Relaxed structures: Zr2Si

In Zr2Si, one Si atom in 8 was replaced by Ti, Mo or Ru. All runs used one cell of 24 atoms, in which the atoms and the lattice relaxed.

Zr2Si (I4/mcm), relaxed in HSE03:
{"group": "I4/mcm", "cell": {"a": 6.621, "c": 5.279}, "sites": [["Si", "4a", 0, 0, 0.25], ["Zr", "8h", 0.1573, 0.3427, 0.5]]}

Ti substituting for Si in Zr2Si (I4/mcm), 1 in 8, relaxed in r2SCAN:
{"group": "I422", "cell": {"a": 9.37, "c": 10.756}, "sites": [["Si", "2b", 0, 0, 0.5], ["Si", "4c", 0, 0.5, 0], ["Si", "4d", 0, 0.5, 0.25], ["Si", "4e", 0, 0, 0.2491], ["Ti", "2a", 0, 0, 0], ["Zr", "16k", 0.0916, 0.2504, 0.3765], ["Zr", "16k", 0.0927, 0.2536, 0.871]]}

Ti substituting for Si in Zr2Si (I4/mcm), 1 in 8, relaxed in PBEsol:
{"group": "I422", "cell": {"a": 9.261, "c": 10.677}, "sites": [["Si", "2b", 0, 0, 0.5], ["Si", "4c", 0, 0.5, 0], ["Si", "4d", 0, 0.5, 0.25], ["Si", "4e", 0, 0, 0.2494], ["Ti", "2a", 0, 0, 0], ["Zr", "16k", 0.0918, 0.2504, 0.3765], ["Zr", "16k", 0.0923, 0.2529, 0.8712]]}

Ti substituting for Si in Zr2Si (I4/mcm), 1 in 8, relaxed in HSE03:
{"group": "I422", "cell": {"a": 9.357, "c": 10.729}, "sites": [["Si", "2b", 0, 0, 0.5], ["Si", "4c", 0, 0.5, 0], ["Si", "4d", 0, 0.5, 0.25], ["Si", "4e", 0, 0, 0.2485], ["Ti", "2a", 0, 0, 0], ["Zr", "16k", 0.0914, 0.2503, 0.3766], ["Zr", "16k", 0.093, 0.2539, 0.8709]]}

Ti substituting for Si in Zr2Si (I4/mcm), 1 in 8, relaxed in HSE06:
{"group": "I422", "cell": {"a": 9.356, "c": 10.721}, "sites": [["Si", "2b", 0, 0, 0.5], ["Si", "4c", 0, 0.5, 0], ["Si", "4d", 0, 0.5, 0.25], ["Si", "4e", 0, 0, 0.2484], ["Ti", "2a", 0, 0, 0], ["Zr", "16k", 0.0914, 0.2503, 0.3766], ["Zr", "16k", 0.0933, 0.254, 0.8709]]}

Mo substituting for Si in Zr2Si (I4/mcm), 1 in 8, relaxed in r2SCAN:
{"group": "I422", "cell": {"a": 9.345, "c": 10.774}, "sites": [["Mo", "2a", 0, 0, 0], ["Si", "2b", 0, 0, 0.5], ["Si", "4c", 0, 0.5, 0], ["Si", "4d", 0, 0.5, 0.25], ["Si", "4e", 0, 0, 0.2518], ["Zr", "16k", 0.0888, 0.2498, 0.8714], ["Zr", "16k", 0.0918, 0.2505, 0.376]]}

Mo substituting for Si in Zr2Si (I4/mcm), 1 in 8, relaxed in PBEsol:
{"group": "I422", "cell": {"a": 9.243, "c": 10.693}, "sites": [["Mo", "2a", 0, 0, 0], ["Si", "2b", 0, 0, 0.5], ["Si", "4c", 0, 0.5, 0], ["Si", "4d", 0, 0.5, 0.25], ["Si", "4e", 0, 0, 0.2515], ["Zr", "16k", 0.0893, 0.2497, 0.8718], ["Zr", "16k", 0.0917, 0.2504, 0.3761]]}

Mo substituting for Si in Zr2Si (I4/mcm), 1 in 8, relaxed in HSE03:
{"group": "I422", "cell": {"a": 9.329, "c": 10.746}, "sites": [["Mo", "2a", 0, 0, 0], ["Si", "2b", 0, 0, 0.5], ["Si", "4c", 0, 0.5, 0], ["Si", "4d", 0, 0.5, 0.25], ["Si", "4e", 0, 0, 0.2519], ["Zr", "16k", 0.0885, 0.2496, 0.871], ["Zr", "16k", 0.092, 0.2506, 0.3758]]}

Mo substituting for Si in Zr2Si (I4/mcm), 1 in 8, relaxed in HSE06:
{"group": "I422", "cell": {"a": 9.33, "c": 10.728}, "sites": [["Mo", "2a", 0, 0, 0], ["Si", "2b", 0, 0, 0.5], ["Si", "4c", 0, 0.5, 0], ["Si", "4d", 0, 0.5, 0.25], ["Si", "4e", 0, 0, 0.2522], ["Zr", "16k", 0.0885, 0.2496, 0.8707], ["Zr", "16k", 0.0924, 0.2508, 0.3756]]}

Ru substituting for Si in Zr2Si (I4/mcm), 1 in 8, relaxed in r2SCAN:
{"group": "I422", "cell": {"a": 9.323, "c": 10.747}, "sites": [["Ru", "2a", 0, 0, 0], ["Si", "2b", 0, 0, 0.5], ["Si", "4c", 0, 0.5, 0], ["Si", "4d", 0, 0.5, 0.25], ["Si", "4e", 0, 0, 0.2494], ["Zr", "16k", 0.0893, 0.2486, 0.8728], ["Zr", "16k", 0.092, 0.2493, 0.3753]]}

Ru substituting for Si in Zr2Si (I4/mcm), 1 in 8, relaxed in PBEsol:
{"group": "I422", "cell": {"a": 9.225, "c": 10.661}, "sites": [["Ru", "2a", 0, 0, 0], ["Si", "2b", 0, 0, 0.5], ["Si", "4c", 0, 0.5, 0], ["Si", "4d", 0, 0.5, 0.25], ["Si", "4e", 0, 0, 0.2493], ["Zr", "16k", 0.0898, 0.2487, 0.8733], ["Zr", "16k", 0.0921, 0.2494, 0.3754]]}

Ru substituting for Si in Zr2Si (I4/mcm), 1 in 8, relaxed in HSE03:
{"group": "I422", "cell": {"a": 9.301, "c": 10.732}, "sites": [["Ru", "2a", 0, 0, 0], ["Si", "2b", 0, 0, 0.5], ["Si", "4c", 0, 0.5, 0], ["Si", "4d", 0, 0.5, 0.25], ["Si", "4e", 0, 0, 0.2491], ["Zr", "16k", 0.0889, 0.2483, 0.8725], ["Zr", "16k", 0.0919, 0.2492, 0.3751]]}

Ru substituting for Si in Zr2Si (I4/mcm), 1 in 8, relaxed in HSE06:
{"group": "I422", "cell": {"a": 9.298, "c": 10.727}, "sites": [["Ru", "2a", 0, 0, 0], ["Si", "2b", 0, 0, 0.5], ["Si", "4c", 0, 0.5, 0], ["Si", "4d", 0, 0.5, 0.25], ["Si", "4e", 0, 0, 0.2491], ["Zr", "16k", 0.0889, 0.2483, 0.8723], ["Zr", "16k", 0.0921, 0.2492, 0.3749]]}
